Relaxed structures: WMoN2

A uniaxial stress strained WMoN2 along [100]. Positive strain is tensile. Indices refer to the conventional cell of the ordered crystal (Imm2). On the hexagonal axes of the simpler crystal in which Mo and W aren't told apart, [100] is of the type <11-20>. The atoms and the rest of the lattice relaxed, so that the only stress is the imposed one.

WMoN2 (Imm2), relaxed in r2SCAN (VASP):
{"group": "Imm2", "cell": {"a": 2.863, "b": 5.739, "c": 4.96}, "sites": [["Mo", "2a", 0, 0, 0.0009], ["N", "4d", 0, 0.2447, 0.3333], ["W", "2b", 0, 0.5, 0.9992]]}

WMoN2 (Imm2), -2% uniaxial strain along [100], relaxed in r2SCAN (VASP):
{"group": "Imm2", "cell": {"a": 2.806, "b": 5.772, "c": 4.979}, "sites": [["Mo", "2a", 0, 0, 0.0014], ["N", "4d", 0, 0.2449, 0.3327], ["W", "2b", 0, 0.5, 0.9998]]}

WMoN2 (Imm2), -2% uniaxial strain along [100], relaxed in PBE (VASP):
{"group": "Imm2", "cell": {"a": 2.816, "b": 5.787, "c": 4.997}, "sites": [["Mo", "2a", 0, 0, 0.0014], ["N", "4d", 0, 0.2451, 0.3327], ["W", "2b", 0, 0.5, 0.9998]]}

WMoN2 (Imm2), -1% uniaxial strain along [100], relaxed in r2SCAN (VASP):
{"group": "Imm2", "cell": {"a": 2.834, "b": 5.755, "c": 4.97}, "sites": [["Mo", "2a", 0, 0, 0.0012], ["N", "4d", 0, 0.2448, 0.333], ["W", "2b", 0, 0.5, 0.9994]]}

WMoN2 (Imm2), -1% uniaxial strain along [100], relaxed in PBE (VASP):
{"group": "Imm2", "cell": {"a": 2.845, "b": 5.77, "c": 4.988}, "sites": [["Mo", "2a", 0, 0, 0.0011], ["N", "4d", 0, 0.245, 0.333], ["W", "2b", 0, 0.5, 0.9995]]}

WMoN2 (Imm2), +1% uniaxial strain along [100], relaxed in r2SCAN (VASP):
{"group": "Imm2", "cell": {"a": 2.892, "b": 5.724, "c": 4.95}, "sites": [["Mo", "2a", 0, 0, 0.0007], ["N", "4d", 0, 0.2447, 0.3335], ["W", "2b", 0, 0.5, 0.9989]]}

WMoN2 (Imm2), +1% uniaxial strain along [100], relaxed in PBE (VASP):
{"group": "Imm2", "cell": {"a": 2.902, "b": 5.741, "c": 4.968}, "sites": [["Mo", "2a", 0, 0, 0.0007], ["N", "4d", 0, 0.2448, 0.3335], ["W", "2b", 0, 0.5, 0.9989]]}

WMoN2 (Imm2), +2% uniaxial strain along [100], relaxed in r2SCAN (VASP):
{"group": "Imm2", "cell": {"a": 2.92, "b": 5.709, "c": 4.941}, "sites": [["Mo", "2a", 0, 0, 0.0005], ["N", "4d", 0, 0.2446, 0.3338], ["W", "2b", 0, 0.5, 0.9986]]}

WMoN2 (Imm2), +2% uniaxial strain along [100], relaxed in PBE (VASP):
{"group": "Imm2", "cell": {"a": 2.931, "b": 5.727, "c": 4.958}, "sites": [["Mo", "2a", 0, 0, 0.0005], ["N", "4d", 0, 0.2447, 0.3338], ["W", "2b", 0, 0.5, 0.9987]]}

WMoN2 (Imm2), +2% uniaxial strain along [100], other dimensions held, relaxed in r2SCAN (VASP):
{"group": "Imm2", "cell": {"a": 2.92, "b": 5.739, "c": 4.96}, "sites": [["Mo", "2a", 0, 0, 0.0007], ["N", "4d", 0, 0.2443, 0.3337], ["W", "2b", 0, 0.5, 0.9986]]}

WMoN2 (Imm2), +2% uniaxial strain along [100], other dimensions held, relaxed in PBE (VASP):
{"group": "Imm2", "cell": {"a": 2.931, "b": 5.756, "c": 4.977}, "sites": [["Mo", "2a", 0, 0, 0.0007], ["N", "4d", 0, 0.2444, 0.3336], ["W", "2b", 0, 0.5, 0.9987]]}
